Relaxed structures: MgI2

Sheets with different numbers of (0001) layers were taken from layered MgI2, stacked as in the bulk. Each sheet stands free in vacuum, and its atoms and in-plane lattice relaxed.

A sheet of MgI2 (P-3m1), 1 layer, relaxed in PBE+D3(BJ) (GPAW):
3
Lattice="4.1301 0 0 -2.065 3.5767 0 0 0 16.3524" pbc="T T F"
I 2.065 1.192 6.494
Mg 0 0 8.176
I 0 2.384 9.859

A sheet of MgI2 (P-3m1), 2 layers, relaxed in PBE+D3(BJ) (GPAW):
6
Lattice="4.1266 0 0 -2.0633 3.5738 0 0 0 23.1787" pbc="T T F"
I 2.063 1.191 6.482
Mg 0 0 8.164
I 0 2.383 9.843
I 2.063 1.191 13.336
Mg 0 0 15.015
I 0 2.383 16.697

A sheet of MgI2 (P-3m1), 3 layers, relaxed in PBE+D3(BJ) (GPAW):
9
Lattice="4.1259 0 0 -2.0629 3.5731 0 0 0 30.0049" pbc="T T F"
I 2.063 1.191 6.481
Mg 0 0 8.163
I 0 2.382 9.842
I 2.063 1.191 13.325
Mg 0 0 15.002
I 0 2.382 16.68
I 2.063 1.191 20.163
Mg 0 0 21.841
I 0 2.382 23.524
